Relaxed structures: LaAuIn5

In LaAuIn5, one In atom in 20 (12-fold site) was replaced by Al, Cd or Pb. All runs used one cell of 28 atoms, in which the atoms and the lattice relaxed.

LaAuIn5 (P4/mmm), relaxed in r2SCAN+rVV10:
{"group": "P4/mmm", "cell": {"a": 4.813, "c": 7.6}, "sites": [["Au", "1b", 0, 0, 0.5], ["In", "1c", 0.5, 0.5, 0], ["In", "4i", 0, 0.5, 0.297], ["La", "1a", 0, 0, 0]]}

Al substituting for In (12-fold site) in LaAuIn5 (P4/mmm), 1 in 20, relaxed in r2SCAN:
{"group": "I4/mmm", "cell": {"a": 9.657, "c": 15.238}, "sites": [["Al", "2a", 0, 0, 0], ["Au", "8f", 0.25, 0.25, 0.25], ["In", "2b", 0, 0, 0.5], ["In", "4c", 0, 0.5, 0], ["In", "16n", 0, 0.243, 0.1476], ["In", "16n", 0, 0.2523, 0.3516], ["La", "8h", 0.2482, 0.2482, 0]]}

Al substituting for In (12-fold site) in LaAuIn5 (P4/mmm), 1 in 20, relaxed in PBEsol:
{"group": "I4/mmm", "cell": {"a": 9.558, "c": 15.083}, "sites": [["Al", "2b", 0, 0, 0.5], ["Au", "8f", 0.25, 0.25, 0.25], ["In", "2a", 0, 0, 0], ["In", "4c", 0, 0.5, 0], ["In", "16n", 0, 0.2429, 0.3532], ["In", "16n", 0, 0.2523, 0.1477], ["La", "8h", 0.2486, 0.2486, 0.5]]}

Cd substituting for In (12-fold site) in LaAuIn5 (P4/mmm), 1 in 20, relaxed in r2SCAN:
{"group": "I4/mmm", "cell": {"a": 9.697, "c": 15.204}, "sites": [["Au", "8f", 0.25, 0.25, 0.25], ["Cd", "2a", 0, 0, 0], ["In", "2b", 0, 0, 0.5], ["In", "4c", 0, 0.5, 0], ["In", "16n", 0, 0.2457, 0.1466], ["In", "16n", 0, 0.2521, 0.3505], ["La", "8h", 0.248, 0.248, 0.5]]}

Cd substituting for In (12-fold site) in LaAuIn5 (P4/mmm), 1 in 20, relaxed in PBEsol:
{"group": "I4/mmm", "cell": {"a": 9.603, "c": 15.022}, "sites": [["Au", "8f", 0.25, 0.25, 0.25], ["Cd", "2b", 0, 0, 0.5], ["In", "2a", 0, 0, 0], ["In", "4c", 0, 0.5, 0], ["In", "16n", 0, 0.2458, 0.3543], ["In", "16n", 0, 0.2517, 0.1487], ["La", "8h", 0.2479, 0.2479, 0]]}

Pb substituting for In (12-fold site) in LaAuIn5 (P4/mmm), 1 in 20, relaxed in r2SCAN:
{"group": "I4/mmm", "cell": {"a": 9.676, "c": 15.438}, "sites": [["Au", "8f", 0.25, 0.25, 0.25], ["In", "2a", 0, 0, 0], ["In", "4c", 0, 0.5, 0], ["In", "16n", 0, 0.248, 0.1485], ["In", "16n", 0, 0.2561, 0.349], ["La", "8h", 0.2496, 0.2496, 0.5], ["Pb", "2b", 0, 0, 0.5]]}

Pb substituting for In (12-fold site) in LaAuIn5 (P4/mmm), 1 in 20, relaxed in PBEsol:
{"group": "I4/mmm", "cell": {"a": 9.577, "c": 15.264}, "sites": [["Au", "8f", 0.25, 0.25, 0.25], ["In", "2a", 0, 0, 0], ["In", "4c", 0, 0.5, 0], ["In", "16n", 0, 0.2479, 0.1476], ["In", "16n", 0, 0.2561, 0.3499], ["La", "8h", 0.2496, 0.2496, 0.5], ["Pb", "2b", 0, 0, 0.5]]}

Pb substituting for In (12-fold site) in LaAuIn5 (P4/mmm), 1 in 20, relaxed in r2SCAN+rVV10:
{"group": "I4/mmm", "cell": {"a": 9.613, "c": 15.346}, "sites": [["Au", "8f", 0.25, 0.25, 0.25], ["In", "2a", 0, 0, 0], ["In", "4c", 0, 0.5, 0], ["In", "16n", 0, 0.2478, 0.1483], ["In", "16n", 0, 0.2563, 0.3491], ["La", "8h", 0.2495, 0.2495, 0.5], ["Pb", "2b", 0, 0, 0.5]]}
